Relaxed structures: ScYSi2O7

One point defect at a time was put into ScYSi2O7: Si vacancy; Li interstitial. The perfect cell has 33 atoms. Its lattice was held, and the atoms relaxed.

ScYSi2O7 (C2), relaxed in r2SCAN:
{"group": "C2", "cell": {"a": 6.716, "b": 8.68, "c": 4.683, "beta": 101.65}, "sites": [["O", "2b", 0, 0.9607, 0.5], ["O", "4c", 0.1169, 0.5032, 0.2805], ["O", "4c", 0.2144, 0.1572, 0.2267], ["O", "4c", 0.2438, 0.3518, 0.7873], ["Sc", "2a", 0, 0.3147, 0], ["Si", "4c", 0.2197, 0.9984, 0.4138], ["Y", "2a", 0, 0.7032, 0]]}

A neutral Si vacancy in ScYSi2O7 (C2), 33-atom cell, spin-polarized, relaxed in r2SCAN:
32
Lattice="5.7141 0 4.6565 4.3586 -4.3401 -4.5344 4.3586 4.3401 -4.5344" pbc="T T T"
O 8.143 -1.035 -6.721
Si 6.733 -0.129 -6.429
O 10.291 -0.082 -5.724
O 6.924 1.252 -5.641
O 6.075 -1.305 -5.504
Sc 7.865 2.73 -4.576
Y 7.739 -2.533 -4.533
Y 4.201 1.952 -4.298
O 5.619 -2.717 -3.675
O 9.24 -1.206 -3.457
O 9.099 1.445 -3.459
O 6.152 2.539 -3.496
O 11.671 0.016 -3.176
O 4.794 0.109 -3.231
Si 8.821 0.114 -2.574
O 7.237 -0.141 -2.329
Si 5.689 0.039 -1.877
O 2.859 0.019 -1.238
O 9.541 0.219 -1.122
O 8.774 -2.913 -0.981
O 5.332 -1.29 -1.013
O 5.497 1.304 -0.876
O 8.432 3.118 -0.873
Y 6.738 -2.605 0.037
Sc 9.951 -1.464 0.108
Sc 6.643 2.689 0.094
O 8.114 -1.236 1.074
O 7.837 1.381 1.211
O 3.845 0.053 1.319
Si 7.708 -0.006 2.058
O 6.175 -0.325 2.523
Si 4.597 0.021 2.744

A neutral Si vacancy in ScYSi2O7 (C2), 33-atom cell, spin-polarized, relaxed in PBE:
32
Lattice="5.7306 0 4.6854 4.3915 -4.3838 -4.5875 4.3915 4.3838 -4.5875" pbc="T T T"
O 8.184 -1.15 -6.831
Si 6.878 -0.19 -6.52
O 10.661 -0.095 -5.829
O 7.192 1.221 -5.777
O 6.106 -1.221 -5.453
Y 7.816 -2.547 -4.661
Sc 7.929 2.758 -4.636
Y 4.133 2.003 -4.224
O 5.693 -2.643 -3.761
O 6.17 2.517 -3.719
O 9.264 -1.205 -3.516
O 9.16 1.478 -3.5
O 11.713 -0.006 -3.181
O 4.754 0.108 -3.243
Si 8.851 0.133 -2.625
O 7.251 -0.114 -2.431
Si 5.717 0.037 -1.917
O 2.858 0.018 -1.254
O 9.528 0.24 -1.136
O 8.838 -2.938 -0.985
O 5.393 -1.312 -1.041
O 5.531 1.318 -0.916
O 8.446 3.159 -0.887
Y 6.761 -2.679 0.042
Sc 9.938 -1.421 0.06
Sc 6.635 2.735 0.095
O 8.114 -1.264 1.074
O 7.764 1.369 1.223
O 3.898 0.079 1.298
Si 7.69 -0.032 2.071
O 6.173 -0.375 2.589
Si 4.591 0.03 2.77

A neutral Li interstitial in ScYSi2O7 (C2), 33-atom cell, spin-polarized, relaxed in r2SCAN:
34
Lattice="5.7141 0 4.6565 4.3586 -4.3401 -4.5344 4.3586 4.3401 -4.5344" pbc="T T T"
Si 9.622 -0.09 -7.079
O 8.152 -0.511 -6.466
Si 6.545 -0.127 -6.34
O 10.575 -0.029 -5.794
O 6.047 -1.415 -5.467
O 6.356 1.254 -5.514
Y 7.795 -2.529 -4.622
Sc 7.669 2.654 -4.504
O 5.633 3.107 -3.651
O 5.28 -3.084 -3.46
O 9.26 -1.354 -3.517
O 8.964 1.283 -3.466
O 11.635 -0.058 -3.164
O 4.72 -0.029 -3.21
Si 8.736 -0.089 -2.641
O 7.145 -0.398 -2.42
Si 5.632 -0.069 -1.873
O 2.694 0.061 -1.259
O 9.433 -0.064 -1.191
O 5.506 1.338 -1.059
O 8.563 3.026 -0.956
O 8.745 -3.007 -0.922
O 5.231 -1.291 -0.893
Li 1.005 0.127 -0.443
Sc 6.728 2.694 0.029
Y 6.64 -2.662 0.091
Y 9.985 1.646 0.067
Sc 9.917 -1.623 0.164
O 8.066 -1.318 1.088
O 7.922 1.345 1.073
O 3.773 0.094 1.263
Si 7.708 0.001 1.934
O 6.136 -0.179 2.394
Si 4.516 0.008 2.679

A neutral Li interstitial in ScYSi2O7 (C2), 33-atom cell, spin-polarized, relaxed in PBE:
34
Lattice="5.7306 0 4.6854 4.3915 -4.3838 -4.5875 4.3915 4.3838 -4.5875" pbc="T T T"
Si 9.717 -0.081 -7.198
O 8.218 -0.468 -6.624
Si 6.609 -0.1 -6.42
O 10.648 -0.027 -5.879
O 6.43 1.296 -5.58
O 6.136 -1.397 -5.521
Y 7.817 -2.591 -4.651
Sc 7.724 2.69 -4.573
O 5.706 3.116 -3.699
O 5.391 -3.12 -3.555
O 9.265 -1.344 -3.592
O 8.977 1.32 -3.525
O 4.755 -0.031 -3.242
O 11.661 -0.039 -3.21
Si 8.77 -0.068 -2.686
O 7.181 -0.378 -2.385
Si 5.644 -0.067 -1.876
O 2.72 0.03 -1.285
O 9.518 -0.044 -1.245
O 8.782 -3.042 -0.96
O 5.496 1.34 -1.041
O 8.608 3.048 -0.956
O 5.224 -1.33 -0.92
Li 1.014 0.095 -0.467
Sc 6.742 2.73 0.034
Y 6.673 -2.703 0.069
Sc 9.983 -1.626 0.113
Y 10.031 1.644 0.064
O 8.1 -1.335 1.051
O 7.954 1.355 1.069
O 3.784 0.045 1.273
Si 7.741 -0.012 1.919
O 6.159 -0.193 2.404
Si 4.525 -0.011 2.712
